Tetragonal Sr2Ca2Sb2Te from first principles

Sr2Ca2Sb2Te was modelled from Ba2Ca2Sb2Se (I4/mmm) by replacing Ba by Sr, then replacing Se by Te.

Method
We optimised the atoms and lattice with plane-wave HSE06 in VASP, keeping the symmetry. For comparison we relaxed it with r2SCAN (VASP) and the machine-learned potential PET-OMAD-S.

Computing times, on virtual CPUs of a shared Intel Xeon server
Method | k-points | One run
HSE06 (VASP) | 3×3×3 | 7 min on 4 CPUs
r2SCAN (VASP) | 5×5×5 | 3.4 min on 1 CPU
r2SCAN+rVV10 (VASP) | 5×5×5 | 5.5 min on 4 CPUs
MS1 (VASP) | 5×5×5 | 3 min on 2 CPUs
TPSSh (VASP) | 3×3×3 | 3 min on 12 CPUs
PET-OMAD-S | n/a | under 1 s on 1 CPU
One run is the wall time to compute the 7-atom cell from scratch, at fixed geometry with those k-points, plus any analysis of its bands, orbitals and charges, which differs between methods. Semilocal runs correct the energies, forces and stresses of HSE06 (VASP) and TPSSh (VASP) for a coarse k-mesh, and a single run's time leaves them out.

A machine-learned potential finds that this structure, once disturbed, distorts and gains at least 160 meV per atom. Spin-orbit coupling is left out of the properties listed below, though the crystal holds Sb and Te. The HSE06 k-mesh is coarse, which can put its gap about 0.05 eV off.

Properties
Method | Band gap (eV) | Formation energy (eV/atom) | Volume per atom (Å³) | Harmonic-mean hole mass (m_e)
HSE06 | 1.03 | −1.072 | 38.87 | n/a
r2SCAN | 1.00 | −1.147 | 39.01 | 0.33
PET-OMAD-S | n/a | −0.945 | 37.64 | n/a

In HSE06 the gap is direct; the valence edge is mainly Sb p. All-electron PBEsol in the program FLEUR disagrees on the band gap, giving 0.45 eV. Local-orbital PBEsol in the program SIESTA disagrees on the band gap, giving 0.51 eV.

Stability
At 0 K, local-orbital PBEsol in the program SIESTA finds it unstable, with imaginary vibration at the zone centre (down to 45i cm⁻¹).

Structure
data_Sr2Ca2Sb2Te
_symmetry_space_group_name_H-M 'I4/mmm'
_symmetry_Int_Tables_number 139
_cell_length_a 5.6
_cell_length_b 5.6
_cell_length_c 17.352
_cell_angle_alpha 90
_cell_angle_beta 90
_cell_angle_gamma 90
loop_
_atom_site_label
_atom_site_fract_x
_atom_site_fract_y
_atom_site_fract_z
Ca1 0 0.5 0
Te1 0 0 0
Sb1 0 0 0.3732
Sr1 0 0 0.1857